Relaxed structures: SrCuSb

In SrCuSb, one Sb atom in 8 was replaced by S or Ge. All runs used one cell of 24 atoms, in which the atoms and the lattice relaxed.

S substituting for Sb in SrCuSb (P63/mmc), 1 in 8, relaxed in r2SCAN (VASP):
{"group": "P-6m2", "cell": {"a": 8.904, "c": 8.94}, "sites": [["Cu", "1b", 0, 0, 0.5], ["Cu", "1c", "1/3", "2/3", 0], ["Cu", "3j", 0.3329, 0.1664, 0], ["Cu", "3k", 0.0111, 0.5055, 0.5], ["S", "1d", "1/3", "2/3", 0.5], ["Sb", "1a", 0, 0, 0], ["Sb", "3j", 0.0009, 0.5005, 0], ["Sb", "3k", 0.3327, 0.1663, 0.5], ["Sr", "2i", "2/3", "1/3", 0.2478], ["Sr", "6n", 0.1677, 0.3354, 0.25]]}

S substituting for Sb in SrCuSb (P63/mmc), 1 in 8, relaxed in PBEsol (VASP):
{"group": "P-6m2", "cell": {"a": 8.829, "c": 8.794}, "sites": [["Cu", "1a", 0, 0, 0], ["Cu", "1f", "2/3", "1/3", 0.5], ["Cu", "3j", 0.5003, 0.0007, 0], ["Cu", "3k", 0.1594, 0.3189, 0.5], ["S", "1b", 0, 0, 0.5], ["Sb", "1e", "2/3", "1/3", 0], ["Sb", "3j", 0.1662, 0.3325, 0], ["Sb", "3k", 0.0001, 0.5001, 0.5], ["Sr", "2h", "1/3", "2/3", 0.2481], ["Sr", "6n", 0.3311, 0.1655, 0.2505]]}

Ge substituting for Sb in SrCuSb (P63/mmc), 1 in 8, relaxed in r2SCAN (VASP):
{"group": "P-6m2", "cell": {"a": 8.937, "c": 8.972}, "sites": [["Cu", "1b", 0, 0, 0.5], ["Cu", "1c", "1/3", "2/3", 0], ["Cu", "3j", 0.3326, 0.1663, 0], ["Cu", "3k", 0.0183, 0.5091, 0.5], ["Ge", "1d", "1/3", "2/3", 0.5], ["Sb", "1a", 0, 0, 0], ["Sb", "3j", 0.5004, 0.0008, 0], ["Sb", "3k", 0.3355, 0.1677, 0.5], ["Sr", "2i", "2/3", "1/3", 0.2508], ["Sr", "6n", 0.1699, 0.3399, 0.2538]]}

Ge substituting for Sb in SrCuSb (P63/mmc), 1 in 8, relaxed in PBEsol (VASP):
{"group": "P-6m2", "cell": {"a": 8.864, "c": 8.822}, "sites": [["Cu", "1b", 0, 0, 0.5], ["Cu", "1e", "2/3", "1/3", 0], ["Cu", "3j", 0.1663, 0.3326, 0], ["Cu", "3k", 0.5086, 0.0172, 0.5], ["Ge", "1f", "2/3", "1/3", 0.5], ["Sb", "1a", 0, 0, 0], ["Sb", "3j", 0.0009, 0.5004, 0], ["Sb", "3k", 0.1678, 0.3357, 0.5], ["Sr", "2h", "1/3", "2/3", 0.2508], ["Sr", "6n", 0.3398, 0.1699, 0.2537]]}
